Computed properties of Co3Fe2Pt (P3m1)

This crystal was modelled from Mn3Fe2Ni (P3m1; itself made from Fe by substitution) by replacing Ni by Pt, then replacing Mn by Co.

Method
r2SCAN: meta-GGA DFT (our DFT code), gave the structure
HSE06: hybrid DFT (our DFT code), at the r2SCAN geometry
PBEsol: plane-wave DFT (our DFT code), relaxed for itself
MACE-MPA-0: machine-learned potential, relaxed for itself

Computing times, on virtual CPUs of a shared AMD EPYC server
Method | k-points | One run
r2SCAN (our DFT code) | 16×16×3 | 2.6 min on 1 CPU
r2SCAN (VASP) | 16×16×3 | not given
PBEsol (our DFT code) | 16×16×3 | 76 s on 1 CPU
OFR2 (VASP) | 16×16×3 | not given
HSE06 (our DFT code) | 13×13×3 | 60 s on 12 CPUs
HISS (our DFT code) | 13×13×3 | 72 s on 12 CPUs
MACE-MPA-0 | n/a | under 1 s on 1 CPU
PBEsol+DMFT (w2dynamics) | 22×22×4 | not given
One run is the wall time to compute the 6-atom cell from scratch, at fixed geometry with those k-points, plus any analysis of its bands, orbitals and charges, which differs between methods. DMFT's k-points and times are for primitive cells, which can have fewer atoms, and one run covers its bands and all the iterations of its loop.

r2SCAN tends to overstate a metal's moments. HSE06 tends to make a metal's bands too wide and its moments too large, so a GGA is often nearer to measurement. The density of states is a broadened average over interpolated bands, and can be 20% or more from the value at the Fermi level itself. Bulk Co3Fe2Pt was computed with parallel spins. At its relaxed geometry under PBEsol, the lower of two antiparallel starts ends within 15 meV per magnetic atom, so the true order is left open.

Structure
The crystal is trigonal (P3m1). Its primitive cell in extended XYZ format, in Å:
6
Lattice="2.6398 0 0 -1.3199 2.2861 0 0 0 12.1652" pbc="T T T"
Co 0 0 12.052
Co 0 0 6.279
Co 0 1.524 8.184
Fe 0 1.524 1.863
Fe 1.32 0.762 10.137
Pt 1.32 0.762 4.063

Properties
Property | r2SCAN | HSE06 | PBEsol | MACE-MPA-0
Formation energy (eV/atom) | −0.015 | n/a | 0.069 | 0.059
Spin moment per atom (μB) | 1.97 | 2.11 | 1.76 | n/a
Volume per atom (Å³) | 12.24 | n/a | 11.77 | 12.51
Bulk modulus (GPa) | n/a | n/a | 226 | 186
Density of states at E_F (states/eV per atom) | 0.79 | 0.38 | 1.05 | n/a
Shear modulus (GPa) | n/a | n/a | 63 | 67

It has no band gap in r2SCAN, and the states at the Fermi level are mainly Co d and Fe d. It has none in HSE06 or HISS either. SCAN in the program VASP has no result, as it failed a test of convergence. Dynamical mean-field theory (PBEsol+DMFT in w2dynamics; U = 7.3 eV and J = 0.88 eV on Co d; U = 6.6 eV and J = 0.82 eV on Fe d) describes the paramagnet at 600 K. Such results depend on U and J. The paramagnet is a bad metal, in which d electrons of Fe scatter too strongly to form quasiparticles, so it has no mass enhancement. It has unscreened d moments of up to 2.3 μB.

Stability
At 0 K, PBEsol finds no imaginary vibration at the zone centre.